Relaxed structures: Cs2AgBiBr6

In Cs2AgBiBr6, every Bi atom was replaced by Y or Sb. Each began in the structure of Cs2AgBiBr6, and the atoms and the lattice relaxed within its symmetry.

Cs2AgBiBr6 (Fm-3m), relaxed in PBE (CP2K):
{"group": "Fm-3m", "cell": {"a": 11.51}, "sites": [["Ag", "4b", 0, 0, 0.5], ["Bi", "4a", 0, 0, 0], ["Br", "24e", 0, 0, 0.2519], ["Cs", "8c", 0.25, 0.25, 0.25]]}

Cs2AgYBr6 (Fm-3m), relaxed in r2SCAN (VASP):
{"group": "Fm-3m", "cell": {"a": 11.258}, "sites": [["Ag", "4b", 0, 0, 0.5], ["Br", "24e", 0, 0, 0.2472], ["Cs", "8c", 0.25, 0.25, 0.25], ["Y", "4a", 0, 0, 0]]}

Cs2AgYBr6 (Fm-3m), relaxed in PBE (CP2K):
{"group": "Fm-3m", "cell": {"a": 11.395}, "sites": [["Ag", "4b", 0, 0, 0.5], ["Br", "24e", 0, 0, 0.2457], ["Cs", "8c", 0.25, 0.25, 0.25], ["Y", "4a", 0, 0, 0]]}

Cs2AgSbBr6 (Fm-3m), relaxed in r2SCAN (VASP):
{"group": "Fm-3m", "cell": {"a": 11.232}, "sites": [["Ag", "4b", 0, 0, 0.5], ["Br", "24e", 0, 0, 0.2494], ["Cs", "8c", 0.25, 0.25, 0.25], ["Sb", "4a", 0, 0, 0]]}

Cs2AgSbBr6 (Fm-3m), relaxed in PBE (CP2K):
{"group": "Fm-3m", "cell": {"a": 11.408}, "sites": [["Ag", "4b", 0, 0, 0.5], ["Br", "24e", 0, 0, 0.2497], ["Cs", "8c", 0.25, 0.25, 0.25], ["Sb", "4a", 0, 0, 0]]}
